Relaxed structures: Cs2SnGeI6

A uniaxial stress strained Cs2SnGeI6 along [001]. Positive strain is tensile. The atoms and the rest of the lattice relaxed, so that the only stress is the imposed one.

Cs2SnGeI6 (P4/m), -1% uniaxial strain along [001], relaxed in PBE (GPAW):
{"group": "P4/m", "cell": {"a": 8.621, "c": 6.184}, "sites": [["Cs", "2e", 0, 0.5, 0], ["Ge", "1b", 0, 0, 0.5], ["I", "1a", 0, 0, 0], ["I", "1c", 0.5, 0.5, 0], ["I", "4k", 0.2064, 0.2806, 0.5], ["Sn", "1d", 0.5, 0.5, 0.5]]}

Cs2SnGeI6 (P4/m), -2% uniaxial strain along [001], relaxed in PBE (GPAW):
{"group": "P4/m", "cell": {"a": 8.644, "c": 6.121}, "sites": [["Cs", "2e", 0, 0.5, 0], ["Ge", "1b", 0, 0, 0.5], ["I", "1a", 0, 0, 0], ["I", "1c", 0.5, 0.5, 0], ["I", "4k", 0.2095, 0.2776, 0.5], ["Sn", "1d", 0.5, 0.5, 0.5]]}

Cs2SnGeI6 (P4/m), -3% uniaxial strain along [001], relaxed in PBE (GPAW):
{"group": "P4/m", "cell": {"a": 8.669, "c": 6.059}, "sites": [["Cs", "2e", 0, 0.5, 0], ["Ge", "1b", 0, 0, 0.5], ["I", "1a", 0, 0, 0], ["I", "1c", 0.5, 0.5, 0], ["I", "4k", 0.2149, 0.2724, 0.5], ["Sn", "1d", 0.5, 0.5, 0.5]]}

Cs2SnGeI6 (P4/m), -3% uniaxial strain along [001], other dimensions held, relaxed in PBE (GPAW):
{"group": "P4/m", "cell": {"a": 8.597, "c": 6.059}, "sites": [["Cs", "2e", 0, 0.5, 0], ["Ge", "1b", 0, 0, 0.5], ["I", "1a", 0, 0, 0], ["I", "1c", 0.5, 0.5, 0], ["I", "4k", 0.2104, 0.2769, 0.5], ["Sn", "1d", 0.5, 0.5, 0.5]]}
